Relaxed structures from a DFT study of Hf on Zn's site in ZnTe (F-43m)

They can include metastable forms and reference structures, such as a clean host or a free molecule. Learned potentials proposed many of the starting structures, and made any amorphous part.

A periodic cell (HfTe64Zn63, charge +2), relaxed in r2SCAN+rVV10:
128
Lattice="-12.1628 0 12.1628 0 12.1628 12.1628 -12.1628 12.1628 0" pbc="T T T"
Zn -6.077 6.082 0.025
Zn -3.116 3.124 0.074
Zn -9.038 9.05 0.07
Zn -3.124 0.087 3.125
Zn -6.1 3.067 3.061
Zn -0.076 3.125 3.117
Zn -9.105 6.071 3.059
Zn -3.061 6.104 3.063
Zn -12.095 9.048 3.126
Zn -6.066 9.11 3.062
Zn -9.051 12.101 3.114
Te -4.564 4.567 4.566
Te -7.599 7.601 4.564
Te -10.641 10.645 4.588
Te -13.682 13.69 4.59
Zn -6.081 0.028 6.082
Zn -9.103 3.067 6.064
Zn -3.059 3.068 6.1
Zn -12.139 6.081 6.088
Zn -6.081 6.09 6.083
Zn -0.023 6.082 6.076
Zn -15.198 9.134 6.098
Zn -9.102 9.11 6.097
Zn -3.06 9.11 6.067
Zn -6.083 12.146 6.081
Zn -12.162 12.168 6.12
Zn -9.127 15.203 6.097
Te -7.597 4.567 7.599
Te -10.639 7.607 7.605
Te -4.561 7.601 7.602
Te -13.684 10.645 7.609
Te -7.605 10.643 7.606
Te -16.721 13.689 7.605
Te -10.64 13.688 7.609
Te -13.684 16.723 7.606
Zn -9.035 0.088 9.037
Zn -12.09 3.123 9.048
Zn -0.069 9.047 9.039
Zn -3.116 12.1 9.049
Zn -6.063 3.068 9.104
Zn -15.198 6.102 9.129
Zn -9.101 6.103 9.102
Zn -3.056 6.071 9.107
Zn -18.227 9.133 9.128
Zn -12.157 9.132 9.126
Zn -6.097 9.109 9.103
Zn -15.2 12.175 9.127
Zn -9.126 12.163 9.127
Zn -12.168 15.205 9.127
Zn -6.097 15.204 9.127
Zn -9.126 18.232 9.128
Te -10.642 4.592 10.641
Te -13.684 7.611 10.641
Te -7.604 7.606 10.641
Te -16.717 10.645 10.643
Te -10.642 10.645 10.643
Te -4.587 10.644 10.642
Te -19.736 13.69 10.645
Te -13.683 13.686 10.644
Te -7.607 13.688 10.641
Te -16.72 16.724 10.642
Te -10.64 16.721 10.643
Te -13.683 19.744 10.643
Zn -9.047 3.126 12.087
Zn -6.088 6.081 12.14
Zn -3.126 9.045 12.094
Zn -12.163 6.125 12.163
Zn -15.2 9.132 12.169
Zn -9.126 9.132 12.157
Zn -18.207 12.168 12.165
Zn -12.163 12.169 12.163
Zn -6.118 12.168 12.162
Zn -15.199 15.205 12.158
Zn -9.126 15.205 12.169
Zn -12.162 18.216 12.165
Hf -12.16 24.296 12.167
Te -13.684 4.592 13.684
Te -16.721 7.607 13.687
Te -10.64 7.611 13.686
Te -19.738 10.646 13.687
Te -13.683 10.645 13.684
Te -7.607 10.644 13.685
Te -22.762 13.737 13.726
Te -16.717 13.688 13.686
Te -10.642 13.686 13.684
Te -4.588 13.69 13.684
Te -19.757 16.732 13.695
Te -13.683 16.721 13.686
Te -7.604 16.723 13.687
Te -16.74 19.749 13.694
Te -10.64 19.747 13.687
Te -13.752 22.749 13.749
Zn -9.128 6.101 15.198
Zn -12.169 9.132 15.2
Zn -6.098 9.133 15.199
Zn -15.199 12.163 15.2
Zn -9.126 12.174 15.2
Zn -18.229 15.203 15.199
Zn -12.157 15.205 15.2
Zn -15.198 18.232 15.2
Te -13.685 7.607 16.722
Te -16.72 10.644 16.722
Te -10.641 10.644 16.719
Te -19.756 13.695 16.733
Te -13.684 13.688 16.719
Te -7.604 13.688 16.723
Te -22.795 16.732 16.732
Te -16.726 16.725 16.726
Te -10.64 16.723 16.722
Te -19.766 19.766 16.723
Te -13.692 19.751 16.741
Te -16.733 22.801 16.735
Zn -9.127 9.133 18.228
Zn -12.164 12.168 18.208
Zn -15.199 15.204 18.229
Zn -18.244 18.254 18.245
Te -13.684 10.645 19.741
Te -10.643 13.69 19.739
Te -16.733 13.695 19.756
Te -19.763 16.726 19.763
Te -13.694 16.732 19.759
Te -22.794 19.751 19.75
Te -16.722 19.767 19.767
Te -19.752 22.799 19.754
Te -22.738 22.751 22.738
Te -13.723 13.727 22.769
Te -16.731 16.733 22.796
Te -19.748 19.752 22.797

A periodic cell (HfTe64Zn63, atomic moments summing to 1.2 μB), relaxed in r2SCAN+rVV10:
128
Lattice="-12.1628 0 12.1628 0 12.1628 12.1628 -12.1628 12.1628 0" pbc="T T T"
Zn -3.082 3.079 0.012
Zn -6.08 6.079 0.008
Zn -9.08 9.076 0.007
Zn -6.08 3.039 3.042
Zn -9.12 6.079 3.042
Zn -3.042 6.081 3.041
Zn -6.082 9.12 3.041
Zn -0.011 3.078 3.082
Zn -12.155 9.076 3.082
Zn -9.079 12.149 3.084
Te -4.561 4.559 4.561
Te -7.601 7.599 4.561
Te -10.643 10.638 4.567
Te -13.687 13.678 4.564
Zn -6.082 0.003 6.081
Zn -9.121 3.039 6.082
Zn -3.043 3.039 6.079
Zn -12.154 6.08 6.082
Zn -6.082 6.08 6.08
Zn -0.009 6.08 6.079
Zn -15.204 9.121 6.088
Zn -9.121 9.12 6.081
Zn -3.043 9.12 6.08
Zn -12.165 12.165 6.083
Zn -6.08 12.154 6.082
Zn -9.124 15.204 6.087
Te -7.601 4.559 7.602
Te -10.64 7.6 7.602
Te -4.562 7.599 7.601
Te -13.682 10.641 7.603
Te -7.602 10.638 7.603
Te -16.725 13.682 7.601
Te -10.644 13.68 7.603
Te -13.686 16.72 7.601
Zn -6.084 3.039 9.12
Zn -12.151 3.08 9.079
Zn -15.203 6.086 9.122
Zn -9.121 6.081 9.12
Zn -3.043 6.079 9.119
Zn -18.238 9.121 9.121
Zn -12.164 9.122 9.121
Zn -6.082 9.12 9.12
Zn -0.008 9.076 9.081
Zn -3.082 12.148 9.08
Zn -15.205 12.162 9.12
Zn -9.122 12.163 9.121
Zn -12.163 15.203 9.12
Zn -6.087 15.203 9.123
Zn -9.123 18.237 9.121
Te -10.642 4.564 10.642
Te -13.683 7.602 10.643
Te -7.602 7.6 10.64
Te -16.722 10.641 10.643
Te -10.642 10.64 10.642
Te -4.566 10.638 10.644
Te -19.762 13.678 10.639
Te -13.684 13.681 10.642
Te -7.603 13.68 10.644
Te -16.725 16.72 10.64
Te -10.643 16.72 10.643
Te -13.684 19.755 10.641
Zn -9.082 3.078 12.152
Zn -12.163 6.087 12.162
Zn -6.084 6.079 12.154
Zn -15.205 9.122 12.162
Zn -9.122 9.122 12.163
Zn -3.082 9.076 12.155
Zn -18.242 12.165 12.16
Zn -12.163 12.163 12.162
Zn -6.084 12.165 12.164
Zn -15.205 15.204 12.162
Zn -9.121 15.203 12.162
Zn -12.164 18.24 12.162
Hf -12.164 24.32 12.161
Te -13.683 4.565 13.684
Te -16.723 7.6 13.686
Te -10.643 7.602 13.683
Te -19.758 10.638 13.682
Te -13.683 10.64 13.683
Te -7.603 10.641 13.683
Te -16.723 13.68 13.682
Te -10.642 13.681 13.684
Te -4.564 13.678 13.687
Te -19.748 16.738 13.689
Te -13.682 16.719 13.682
Te -7.601 16.72 13.686
Te -16.745 19.74 13.691
Te -10.641 19.755 13.684
Te -22.718 13.762 13.772
Te -13.76 22.713 13.761
Zn -9.123 6.086 15.202
Zn -12.163 9.122 15.204
Zn -6.089 9.121 15.203
Zn -15.204 12.163 15.203
Zn -9.121 12.163 15.204
Zn -18.239 15.204 15.202
Zn -12.164 15.203 15.204
Zn -15.204 18.236 15.203
Zn -15.239 24.319 15.238
Te -13.685 7.6 16.723
Te -16.723 10.639 16.724
Te -10.643 10.641 16.723
Te -19.745 13.69 16.743
Te -13.682 13.68 16.723
Te -7.601 13.682 16.725
Te -22.799 16.739 16.741
Te -16.725 16.722 16.726
Te -10.64 16.72 16.725
Te -13.692 19.74 16.745
Te -19.765 19.761 16.724
Te -16.743 22.795 16.743
Zn -9.123 9.121 18.236
Zn -12.161 12.165 18.241
Zn -15.203 15.203 18.238
Zn -18.244 18.246 18.244
Te -16.74 13.69 19.748
Te -13.69 16.738 19.747
Te -22.797 19.74 19.743
Te -19.745 22.795 19.745
Te -13.682 10.638 19.759
Te -10.638 13.679 19.761
Te -19.763 16.722 19.763
Te -16.723 19.761 19.765
Zn -21.251 24.32 21.249
Te -13.77 13.765 22.717
Te -22.727 22.713 22.728
Te -16.739 16.737 22.799
Te -19.743 19.74 22.797

A periodic cell (HfTe64Zn63, charge -2), relaxed in r2SCAN+rVV10:
128
Lattice="-12.1628 0 12.1628 0 12.1628 12.1628 -12.1628 12.1628 0" pbc="T T T"
Zn -2.099 1.994 0.905
Zn -3.039 6.069 3.039
Te -10.655 10.65 4.542
Te -13.701 13.666 4.531
Te -4.57 4.555 4.568
Te -7.607 7.603 4.564
Zn -3.036 3.026 6.065
Zn -6.078 6.09 6.083
Zn -3.038 9.104 6.08
Zn -9.124 9.152 6.077
Zn -12.177 12.178 6.069
Zn -9.094 15.197 6.128
Zn -12.164 18.218 6.087
Te -7.604 4.562 7.601
Te -10.642 7.615 7.59
Te -4.567 7.596 7.611
Te -13.686 10.634 7.602
Te -7.601 10.649 7.595
Te -16.727 13.673 7.605
Te -10.643 13.661 7.62
Te -13.696 16.705 7.618
Zn -12.054 3.186 8.961
Zn -6.08 3.047 9.118
Zn -9.111 6.109 9.116
Zn -12.172 9.114 9.134
Zn -6.089 9.133 9.131
Zn -15.213 12.145 9.131
Zn -12.164 15.191 9.136
Zn -9.079 18.177 9.129
Zn -15.191 18.264 9.14
Zn -21.293 12.143 9.155
Zn -9.09 12.167 9.152
Zn -2.024 11.223 10.126
Te -10.609 4.587 10.634
Te -13.692 7.576 10.634
Te -7.604 7.603 10.644
Te -19.751 13.679 10.642
Te -7.565 13.689 10.642
Te -16.725 10.617 10.654
Te -10.639 10.629 10.651
Te -4.602 10.614 10.665
Te -13.688 13.665 10.659
Te -16.725 16.722 10.65
Te -10.641 16.7 10.666
Te -13.688 19.795 10.659
Zn -9.125 3.03 12.156
Zn -12.188 6.055 12.167
Zn -6.122 6.053 12.171
Zn -21.255 9.105 12.159
Zn -15.2 9.083 12.178
Zn -9.134 9.103 12.184
Zn -3.148 9.079 12.224
Zn -12.159 12.143 12.182
Zn -6.09 12.139 12.183
Zn -18.236 12.157 12.173
Zn -15.212 15.197 12.181
Zn -9.092 15.175 12.171
Zn -12.173 18.256 12.152
Te -13.708 4.564 13.688
Te -16.74 7.576 13.682
Te -10.651 7.57 13.693
Te -19.754 10.633 13.69
Te -13.685 10.62 13.698
Te -7.616 10.609 13.707
Te -22.798 13.65 13.67
Te -16.721 13.67 13.707
Te -10.64 13.667 13.699
Te -19.785 16.696 13.699
Te -13.684 16.722 13.692
Te -7.601 16.73 13.681
Te -16.781 19.684 13.739
Te -10.649 19.771 13.684
Te -13.786 22.786 13.709
Te -4.633 13.644 13.751
Zn -12.15 3.077 15.181
Zn -18.224 9.117 15.207
Zn -12.165 9.095 15.217
Zn -15.196 12.142 15.24
Zn -9.129 12.133 15.219
Zn -21.26 12.175 15.207
Zn -18.252 15.197 15.235
Zn -12.17 15.192 15.215
Zn -6.111 15.2 15.221
Zn -21.304 18.221 15.23
Zn -15.222 18.205 15.245
Zn -9.12 18.245 15.193
Zn -18.278 21.248 15.236
Zn -12.194 21.317 15.165
Zn -15.32 24.249 15.271
Te -13.686 7.572 16.735
Te -16.737 10.638 16.746
Te -10.645 10.613 16.74
Te -13.685 13.681 16.744
Te -7.614 13.665 16.738
Te -10.642 16.727 16.722
Te -13.7 19.793 16.696
Te -19.762 13.675 16.751
Te -22.79 16.691 16.764
Te -16.718 16.678 16.765
Te -19.776 19.718 16.755
Te -16.79 22.733 16.819
Zn -9.113 15.199 18.235
Zn -12.171 18.297 18.193
Zn -12.173 12.146 18.258
Zn -18.192 12.248 18.31
Zn -18.248 18.202 18.277
Zn -21.295 21.247 18.26
Zn -15.222 21.235 18.296
Zn -18.289 24.308 18.29
Zn -15.27 15.113 18.352
Te -13.662 10.587 19.734
Te -10.605 13.668 19.742
Te -13.692 16.802 19.68
Te -19.707 16.655 19.815
Te -22.766 19.683 19.772
Te -16.723 19.708 19.811
Te -19.788 22.772 19.802
Te -16.613 13.524 19.89
Zn -24.27 21.26 21.234
Zn -18.05 15.184 21.296
Zn -18.251 21.242 21.299
Zn -15.272 18.126 21.376
Te -13.947 14.102 22.355
Te -19.761 19.723 22.816
Te -22.805 22.783 22.846
Te -16.612 16.585 22.965
Hf -12.588 12.486 24.001
Zn -18.187 18.167 24.244

A periodic cell (HfTe64Zn63, charge +1, atomic moments summing to 0.6 μB), relaxed in r2SCAN+rVV10:
128
Lattice="-12.1628 0 12.1628 0 12.1628 12.1628 -12.1628 12.1628 0" pbc="T T T"
Zn -3.098 3.097 0.038
Zn -6.072 6.073 0.02
Zn -9.041 9.049 0.036
Zn -3.101 0.036 3.091
Zn -6.093 3.052 3.055
Zn -0.044 3.095 3.088
Zn -9.112 6.072 3.053
Zn -3.05 6.093 3.055
Zn -12.124 9.066 3.088
Zn -6.067 9.11 3.057
Zn -9.067 12.125 3.083
Te -4.562 4.562 4.563
Te -7.6 7.598 4.564
Te -10.644 10.643 4.565
Te -13.681 13.676 4.567
Zn -6.081 0.015 6.081
Zn -9.116 3.048 6.079
Zn -3.047 3.048 6.083
Zn -12.15 6.08 6.082
Zn -6.081 6.083 6.082
Zn -0.014 6.081 6.081
Zn -15.2 9.126 6.089
Zn -9.117 9.116 6.083
Zn -3.046 9.117 6.08
Zn -6.083 12.148 6.081
Zn -12.162 12.164 6.1
Zn -9.126 15.199 6.088
Te -7.6 4.562 7.6
Te -10.642 7.604 7.6
Te -4.561 7.599 7.6
Te -13.682 10.642 7.605
Te -7.608 10.639 7.601
Te -16.719 13.683 7.6
Te -10.643 13.682 7.606
Te -13.685 16.718 7.601
Zn -9.062 0.037 9.073
Zn -12.121 3.093 9.077
Zn -6.069 3.052 9.107
Zn -15.201 6.091 9.128
Zn -9.114 6.092 9.108
Zn -3.051 6.072 9.109
Zn -18.229 9.122 9.127
Zn -12.161 9.125 9.124
Zn -6.096 9.11 9.106
Zn -0.041 9.066 9.076
Zn -3.097 12.125 9.08
Zn -15.202 12.166 9.123
Zn -9.125 12.161 9.124
Zn -12.166 15.203 9.124
Zn -6.092 15.203 9.126
Zn -9.122 18.232 9.127
Te -10.639 4.577 10.641
Te -13.682 7.605 10.643
Te -7.607 7.601 10.638
Te -16.717 10.642 10.644
Te -10.643 10.642 10.643
Te -4.586 10.632 10.639
Te -19.741 13.684 10.64
Te -13.682 13.682 10.643
Te -7.607 13.682 10.643
Te -16.722 16.719 10.639
Te -10.643 16.718 10.643
Te -13.689 19.742 10.643
Zn -9.064 3.096 12.124
Zn -6.092 6.072 12.143
Zn -3.121 9.047 12.129
Zn -12.163 6.103 12.163
Zn -15.201 9.125 12.165
Zn -9.125 9.125 12.16
Zn -18.222 12.163 12.164
Zn -12.163 12.164 12.163
Zn -6.103 12.164 12.162
Zn -15.202 15.203 12.159
Zn -9.124 15.203 12.166
Zn -12.162 18.224 12.164
Hf -12.16 24.299 12.163
Te -13.687 4.579 13.685
Te -16.718 7.601 13.688
Te -10.642 7.605 13.683
Te -19.738 10.633 13.688
Te -13.683 10.642 13.683
Te -7.608 10.642 13.683
Te -16.718 13.682 13.684
Te -10.643 13.682 13.684
Te -4.582 13.685 13.687
Te -22.726 13.761 13.736
Te -19.751 16.734 13.689
Te -13.682 16.717 13.683
Te -7.603 16.719 13.688
Te -16.755 19.732 13.694
Te -10.636 19.744 13.685
Te -13.789 22.706 13.743
Zn -9.125 6.091 15.198
Zn -12.166 9.125 15.201
Zn -6.099 9.122 15.2
Zn -15.201 12.161 15.201
Zn -9.124 12.167 15.202
Zn -18.234 15.202 15.199
Zn -12.16 15.203 15.202
Zn -15.204 18.231 15.199
Te -13.683 7.605 16.726
Te -16.717 10.639 16.725
Te -10.643 10.642 16.721
Te -19.753 13.687 16.732
Te -13.682 13.682 16.721
Te -7.606 13.684 16.727
Te -22.799 16.73 16.731
Te -16.725 16.72 16.728
Te -10.64 16.718 16.725
Te -13.691 19.749 16.731
Te -19.769 19.761 16.727
Te -16.74 22.793 16.735
Zn -9.127 9.127 18.237
Zn -12.164 12.164 18.226
Zn -15.201 15.199 18.237
Zn -18.244 18.247 18.245
Te -13.681 10.644 19.762
Te -16.735 13.687 19.757
Te -10.644 13.677 19.761
Te -19.764 16.72 19.761
Te -13.688 16.729 19.759
Te -22.798 19.75 19.758
Te -16.719 19.762 19.764
Te -19.748 22.794 19.756
Te -22.701 22.705 22.747
Te -13.759 13.754 22.76
Te -16.736 16.733 22.8
Te -19.733 19.732 22.796

A periodic cell (HfTe27Zn26, charge -2), relaxed in r2SCAN+rVV10:
54
Lattice="9.1221 0 -9.1221 0 9.1221 -9.1221 9.1221 9.1221 0" pbc="T T T"
Zn 15.173 15.232 -18.155
Te 13.558 13.563 -17.01
Te 16.84 16.773 -16.769
Te 10.652 10.899 -16.447
Zn 15.177 12.482 -15.289
Zn 9.058 6.066 -15.087
Zn 12.136 9.203 -15.125
Te 13.882 16.543 -13.863
Te 10.65 7.634 -13.651
Te 13.684 10.79 -13.73
Te 10.678 13.803 -13.662
Te 7.569 10.687 -13.603
Te 16.887 13.488 -13.632
Zn 12.446 18.09 -12.381
Zn 6.278 5.977 -12.251
Zn 9.13 9.146 -12.126
Zn 15.122 9.287 -12.15
Zn 12.18 12.245 -12.148
Zn 12.127 6.137 -12.015
Te 10.48 4.562 -10.865
Te 4.553 10.613 -10.738
Te 10.804 16.726 -10.711
Te 7.597 7.608 -10.632
Te 13.71 7.681 -10.614
Te 10.657 10.698 -10.632
Te 16.392 10.956 -10.584
Te 7.635 13.759 -10.615
Te 13.677 13.805 -10.645
Hf 9.231 0.377 -9.321
Zn 9.185 6.021 -9.201
Zn 3.063 6.136 -9.079
Zn 6.076 9.189 -9.149
Zn 12.165 9.173 -9.1
Zn 9.137 12.212 -9.093
Zn 5.898 3.249 -8.932
Te 10.646 7.561 -7.668
Te 4.542 7.715 -7.561
Te 7.578 10.701 -7.613
Te 10.649 13.747 -7.565
Te 7.569 4.696 -7.515
Te 13.643 10.7 -7.522
Zn 12.263 5.998 -6.266
Zn 9.132 9.131 -6.196
Zn 6.166 0.052 -6.124
Zn 3.11 3.216 -6.03
Zn 6.098 6.264 -5.993
Zn 9.012 3.2 -5.907
Te 10.861 10.488 -4.78
Te 4.6 4.689 -4.485
Te 7.634 7.766 -4.481
Zn 6.075 3.117 -2.972
Zn 9.149 6.162 -3.017
Zn 9.734 10.34 -2.549
Zn 2.117 2.216 -0.834

A periodic cell (HfTe64Zn63, charge -1, atomic moments summing to 0.6 μB), relaxed in r2SCAN+rVV10:
128
Lattice="-12.1628 0 12.1628 0 12.1628 12.1628 -12.1628 12.1628 0" pbc="T T T"
Zn -6.078 9.125 3.049
Zn -12.149 15.17 3.023
Zn -3.087 0.021 3.083
Zn -3.041 6.084 3.052
Zn -12.171 9.113 3.063
Zn -9.11 12.153 3.062
Te -4.566 4.55 4.559
Te -7.606 7.594 4.558
Te -10.65 10.638 4.562
Te -13.682 13.673 4.564
Zn -3.044 3.036 6.079
Zn -6.084 6.075 6.082
Zn -9.118 9.127 6.086
Zn -3.043 9.099 6.072
Zn -12.162 12.161 6.093
Zn -9.118 15.184 6.087
Zn -12.17 18.195 6.053
Te -7.606 4.549 7.598
Te -10.643 7.596 7.597
Te -4.569 7.579 7.602
Te -13.686 10.633 7.604
Te -7.601 10.639 7.592
Te -16.729 13.671 7.598
Te -10.636 13.664 7.617
Te -13.689 16.702 7.607
Zn -9.08 0.023 9.077
Zn -6.086 3.036 9.12
Zn -12.128 3.167 9.072
Zn -9.117 6.082 9.121
Zn -12.165 9.11 9.124
Zn -6.1 9.105 9.128
Zn -9.101 12.139 9.135
Zn -15.206 12.158 9.123
Zn -12.161 15.191 9.126
Zn -15.2 18.243 9.131
Zn -9.087 18.181 9.116
Zn -1.956 11.081 10.184
Te -13.688 7.588 10.64
Te -7.611 7.58 10.646
Te -16.725 10.635 10.646
Te -10.643 10.623 10.648
Te -4.603 10.602 10.634
Te -19.762 13.674 10.645
Te -13.679 13.667 10.648
Te -7.586 13.672 10.636
Te -16.725 16.702 10.643
Te -13.689 19.765 10.639
Te -10.614 4.58 10.659
Te -10.642 16.708 10.652
Hf -0.249 12.132 11.917
Zn -6.067 12.134 12.146
Zn -15.251 3.168 12.204
Zn -12.159 6.089 12.166
Zn -3.183 9.039 12.185
Zn -21.258 9.11 12.16
Zn -15.203 9.11 12.164
Zn -9.118 9.11 12.172
Zn -12.157 12.146 12.173
Zn -18.239 12.161 12.173
Zn -21.306 15.165 12.181
Zn -15.207 15.188 12.174
Zn -9.111 15.181 12.151
Zn -18.288 18.186 12.164
Zn -12.176 18.25 12.15
Zn -6.099 18.248 12.157
Te -13.667 4.586 13.715
Te -16.73 7.594 13.686
Te -10.636 7.591 13.697
Te -19.766 10.636 13.681
Te -13.682 10.624 13.688
Te -7.599 10.632 13.687
Te -22.832 13.61 13.664
Te -16.716 13.667 13.701
Te -10.638 13.67 13.687
Te -4.56 13.688 13.673
Te -19.786 16.676 13.696
Te -13.679 16.712 13.684
Te -7.61 16.718 13.683
Te -16.785 19.653 13.732
Te -10.647 19.771 13.678
Te -13.813 22.707 13.751
Zn -12.159 9.112 15.213
Zn -15.198 12.137 15.234
Zn -9.12 12.142 15.205
Zn -18.25 15.182 15.227
Zn -12.173 15.183 15.21
Zn -6.084 15.195 15.193
Zn -21.288 18.22 15.213
Zn -15.216 18.182 15.24
Zn -9.13 18.245 15.198
Zn -18.264 21.254 15.2
Te -13.68 7.58 16.724
Te -16.738 10.633 16.736
Te -10.637 10.631 16.728
Te -13.69 13.676 16.738
Te -7.607 13.68 16.72
Te -22.806 16.681 16.713
Te -10.645 16.717 16.716
Te -19.765 19.732 16.733
Te -13.698 19.751 16.722
Te -16.75 22.788 16.729
Te -19.757 13.658 16.75
Te -16.724 16.665 16.762
Zn -6.094 12.159 18.237
Zn -9.134 15.195 18.244
Zn -12.17 18.251 18.225
Zn -21.294 21.253 18.235
Zn -15.21 21.278 18.245
Zn -12.175 12.14 18.252
Zn -18.18 12.237 18.318
Zn -15.302 15.081 18.338
Zn -18.246 18.209 18.254
Te -13.683 10.598 19.712
Te -13.708 16.742 19.705
Te -22.759 19.656 19.716
Te -19.76 22.786 19.744
Te -10.654 13.688 19.767
Te -19.733 16.662 19.772
Te -16.727 19.757 19.764
Te -16.582 13.487 19.919
Zn -12.142 9.047 21.157
Zn -18.156 15.086 21.195
Zn -15.208 18.218 21.283
Zn -18.243 21.278 21.284
Te -13.845 13.965 22.649
Te -22.729 22.708 22.685
Te -16.784 16.739 22.783
Te -19.767 19.748 22.793

A periodic cell (HfTe27Zn26, charge +2), relaxed in HSE06:
54
Lattice="9.1221 0 -9.1221 0 9.1221 -9.1221 9.1221 9.1221 0" pbc="T T T"
Te 10.652 10.668 -16.719
Te 13.675 13.672 -16.705
Te 16.624 16.648 -16.622
Te 10.646 7.609 -13.661
Te 7.611 10.643 -13.655
Te 13.683 10.672 -13.684
Te 10.662 13.672 -13.69
Te 16.707 13.675 -13.676
Te 13.683 16.714 -13.683
Zn 6.097 6.105 -12.145
Zn 9.125 9.125 -12.138
Zn 12.145 12.153 -12.14
Te 16.697 10.689 -10.662
Te 13.688 13.675 -10.657
Te 10.75 16.649 -10.737
Te 10.64 4.586 -10.638
Te 7.604 7.605 -10.638
Te 13.664 7.606 -10.644
Te 4.59 10.645 -10.632
Te 10.639 10.637 -10.638
Te 7.611 13.665 -10.635
Zn 9.122 6.111 -9.121
Zn 6.104 9.125 -9.117
Zn 12.142 9.124 -9.123
Zn 9.124 12.145 -9.119
Hf 9.107 18.141 -9.137
Zn 6.022 3.108 -9.041
Zn 3.115 6.023 -9.043
Te 7.604 4.586 -7.604
Te 4.583 7.608 -7.596
Te 10.639 7.604 -7.605
Te 7.606 10.637 -7.604
Te 13.654 10.642 -7.609
Te 10.636 13.665 -7.606
Zn 3.043 3.058 -6.075
Zn 6.072 6.078 -6.066
Zn 12.149 6.106 -6.096
Zn 9.12 9.123 -6.101
Zn 6.104 12.155 -6.099
Zn 6.009 0.104 -6.006
Zn 9.047 3.107 -6.024
Zn 0.075 6.023 -6.006
Zn 3.094 9.076 -6.027
Te 4.56 4.554 -4.56
Te 7.601 7.605 -4.578
Te 10.632 10.641 -4.588
Zn 3.119 0.105 -3.114
Zn 0.079 3.108 -3.097
Zn 9.058 6.022 -3.109
Zn 6.027 9.072 -3.096
Zn 6.08 3.06 -3.043
Zn 3.053 6.079 -3.05
Zn 3.096 3.105 -0.075
Zn 6.012 6.021 -0.07

A periodic cell (HfTe27Zn26, charge +1, net moment 1 μB), relaxed in HSE06:
54
Lattice="9.1221 0 -9.1221 0 9.1221 -9.1221 9.1221 9.1221 0" pbc="T T T"
Te 10.698 10.692 -16.673
Te 13.666 13.668 -16.712
Te 16.618 16.635 -16.662
Te 10.636 7.611 -13.68
Te 7.607 10.632 -13.677
Te 13.681 10.662 -13.683
Te 10.653 13.681 -13.679
Te 16.712 13.68 -13.685
Te 13.684 16.72 -13.684
Zn 6.093 6.101 -12.152
Zn 9.123 9.13 -12.149
Zn 12.152 12.16 -12.145
Te 16.663 10.702 -10.703
Te 13.698 13.67 -10.651
Te 10.75 16.645 -10.699
Te 10.644 4.579 -10.64
Te 7.606 7.606 -10.639
Te 13.66 7.6 -10.645
Te 4.584 10.647 -10.644
Te 10.637 10.637 -10.636
Te 7.603 13.673 -10.635
Zn 6.051 3.076 -9.078
Zn 3.106 6.034 -9.077
Zn 9.123 6.103 -9.12
Zn 6.095 9.131 -9.122
Zn 12.152 9.13 -9.118
Zn 9.123 12.158 -9.12
Hf 9.113 18.184 -9.12
Te 7.601 4.579 -7.601
Te 4.585 7.601 -7.597
Te 10.638 7.606 -7.604
Te 7.607 10.638 -7.606
Te 13.661 10.646 -7.598
Te 10.64 13.673 -7.608
Zn 3.035 3.053 -6.07
Zn 6.085 6.086 -6.064
Zn 12.152 6.101 -6.088
Zn 9.122 9.13 -6.092
Zn 6.093 12.159 -6.095
Zn 6.038 0.047 -6.045
Zn 9.075 3.091 -6.039
Zn 0.044 6.049 -6.043
Zn 3.087 9.093 -6.043
Te 4.561 4.557 -4.56
Te 7.608 7.61 -4.562
Te 10.638 10.632 -4.567
Zn 3.09 0.05 -3.076
Zn 0.053 3.095 -3.083
Zn 6.09 3.053 -3.05
Zn 3.041 6.087 -3.054
Zn 9.084 6.052 -3.071
Zn 6.034 9.093 -3.079
Zn 3.071 3.074 -0.041
Zn 6.015 6.03 -0.04

A periodic cell (HfTe27Zn26, net moment 2 μB), relaxed in HSE06:
54
Lattice="9.1221 0 -9.1221 0 9.1221 -9.1221 9.1221 9.1221 0" pbc="T T T"
Te 13.681 13.681 -16.715
Te 16.658 16.635 -16.658
Te 10.729 10.73 -16.636
Zn 15.189 18.241 -15.189
Te 10.641 7.599 -13.68
Te 7.597 10.635 -13.685
Te 13.684 10.663 -13.681
Te 10.652 13.681 -13.685
Te 16.716 13.682 -13.68
Te 13.683 16.726 -13.682
Zn 6.083 6.094 -12.159
Zn 12.166 6.088 -12.164
Zn 9.12 9.13 -12.162
Zn 12.157 12.169 -12.153
Zn 12.177 18.241 -12.176
Te 16.643 10.725 -10.723
Te 10.706 16.635 -10.708
Te 10.644 4.568 -10.645
Te 7.602 7.603 -10.641
Te 13.679 7.599 -10.641
Te 4.558 10.635 -10.646
Te 10.64 10.638 -10.64
Te 7.598 13.671 -10.645
Te 13.685 13.681 -10.647
Hf 9.124 0.004 -9.119
Zn 6.054 3.072 -9.105
Zn 3.065 6.055 -9.107
Zn 9.123 6.091 -9.121
Zn 6.081 9.13 -9.123
Zn 12.165 9.131 -9.118
Zn 9.123 12.168 -9.12
Te 7.599 4.568 -7.6
Te 4.564 7.599 -7.603
Te 10.641 7.603 -7.602
Te 7.603 10.638 -7.603
Te 13.685 10.636 -7.598
Te 10.645 13.671 -7.599
Zn 3.044 3.038 -6.077
Zn 0.014 6.054 -6.056
Zn 6.079 6.088 -6.078
Zn 12.163 6.095 -6.081
Zn 9.125 9.131 -6.079
Zn 6.09 12.17 -6.086
Zn 9.104 3.076 -6.049
Zn 3.076 9.111 -6.045
Te 4.56 4.556 -4.561
Te 7.602 7.599 -4.564
Te 10.645 10.635 -4.558
Zn 0.017 3.073 -3.068
Zn 9.108 6.053 -3.065
Zn 6.051 9.112 -3.071
Zn 6.079 3.038 -3.043
Zn 3.072 3.075 -0.017
Zn 6.056 6.054 -0.013
